Relaxed structures: CdScInO4

A uniaxial stress strained CdScInO4 along [0001]. Positive strain is tensile. Indices refer to the conventional cell of the ordered crystal (R3m). The atoms and the rest of the lattice relaxed, so that the only stress is the imposed one.

CdScInO4 (R3m), -1.5% uniaxial strain along [0001], relaxed in PBE:
{"group": "R3m", "cell": {"a": 3.503, "c": 27.77}, "sites": [["Cd", "3a", 0, 0, 0.2236], ["In", "3a", 0, 0, 0.0057], ["O", "3a", 0, 0, 0.1163], ["O", "3a", 0, 0, 0.3022], ["O", "3a", 0, 0, 0.7081], ["O", "3a", 0, 0, 0.8596], ["Sc", "3a", 0, 0, 0.7845]]}

CdScInO4 (R3m), +1.5% uniaxial strain along [0001], relaxed in PBE:
{"group": "R3m", "cell": {"a": 3.475, "c": 28.616}, "sites": [["Cd", "3a", 0, 0, 0.2244], ["In", "3a", 0, 0, 0.0059], ["O", "3a", 0, 0, 0.1163], ["O", "3a", 0, 0, 0.3017], ["O", "3a", 0, 0, 0.7086], ["O", "3a", 0, 0, 0.8585], ["Sc", "3a", 0, 0, 0.7846]]}

CdScInO4 (R3m), +3% uniaxial strain along [0001], relaxed in PBE:
{"group": "R3m", "cell": {"a": 3.463, "c": 29.039}, "sites": [["Cd", "3a", 0, 0, 0.2247], ["In", "3a", 0, 0, 0.0059], ["O", "3a", 0, 0, 0.1163], ["O", "3a", 0, 0, 0.3014], ["O", "3a", 0, 0, 0.7088], ["O", "3a", 0, 0, 0.8581], ["Sc", "3a", 0, 0, 0.7848]]}

CdScInO4 (R3m), +3% uniaxial strain along [0001], other dimensions held, relaxed in PBE:
{"group": "R3m", "cell": {"a": 3.488, "c": 29.039}, "sites": [["Cd", "3a", 0, 0, 0.2244], ["In", "3a", 0, 0, 0.0059], ["O", "3a", 0, 0, 0.1164], ["O", "3a", 0, 0, 0.3016], ["O", "3a", 0, 0, 0.7087], ["O", "3a", 0, 0, 0.8583], ["Sc", "3a", 0, 0, 0.7847]]}
